Monoclinic NaTl4Br3I2 from first principles

NaTl4Br3I2 was built from Tl5Br3I2 (C2/m) by replacing 20% of the Tl by In in an ordered pattern, then replacing In by Na.

Method
Our DFT code relaxed the cell in r2SCAN, with our DFT code's soft PAW datasets, plane waves to 500 eV, Gaussian smearing of 0.02 eV. A copy was also relaxed with the hybrid HSE06 (our DFT code) and PBEsol (our DFT code).

Computing times, on virtual CPUs of a shared AMD EPYC server
Method | k-points | One run
r2SCAN (our DFT code) | 6×6×6 | 75 s on 2 CPUs
PBEsol (our DFT code) | 6×6×6 | 1.7 min on 1 CPU
DD-RSH-CAM+SOC (our DFT code) | 3×3×3 | 2.6 min on 8 CPUs
HSE06 (our DFT code) | 4×4×4 | 61 s on 4 CPUs
HSE06 (VASP) | 3×3×3 | not given
One run is the wall time to compute the 10-atom cell from scratch, at fixed geometry with those k-points, plus any analysis of its bands, orbitals and charges, which differs between methods. One run of DD-RSH-CAM+SOC (our DFT code) leaves out the run for its permittivity. Semilocal runs correct the energies, forces and stresses of HSE06 (our DFT code) for a coarse k-mesh, and a single run's time leaves them out.

Spin-orbit coupling is left out of the properties listed below, though the crystal holds I and Tl. The formation energy's elemental references include the Br2 molecule and the I2 molecule. The HSE06 k-mesh is coarse, which can put its gap about 0.05 eV off.

Structure
The crystal is monoclinic (C2/m). Its primitive cell in POSCAR format:
NaTl4Br3I2
1.0
0 -4.6451 0
-8.4307 2.3225 -0.154
-1.496 2.3225 -9.748
Br I Na Tl
3 2 1 4
Direct
0.5 0.5 0.5
0.8946 0.6632 0.126
0.1054 0.3368 0.874
0.6471 0.0583 0.2358
0.3529 0.9417 0.7642
0 0 0
0.9011 0.2164 0.5859
0.0989 0.7836 0.4141
0.7055 0.605 0.806
0.2945 0.395 0.194

Stability
At 0 K, r2SCAN finds a vibration that is very soft or unstable, though PBEsol finds no imaginary vibration at the zone centre.

Properties
Property | Method and value
Band gap (eV) | r2SCAN gives 2.82, HSE06 gives 3.30, PBEsol gives 2.25
Formation energy (eV/atom) | r2SCAN gives −1.118, HSE06 gives −1.028, PBEsol gives −0.953
Volume per atom (Å³) | r2SCAN gives 38.07, HSE06 gives 39.49, PBEsol gives 36.07
Mean static permittivity | PBEsol gives 15.7
Bulk modulus (GPa) | HSE06 gives 13, PBEsol gives 16

In r2SCAN the gap is indirect; the valence edge is mainly I p, Br p and Tl s; the conduction edge is mainly Tl p.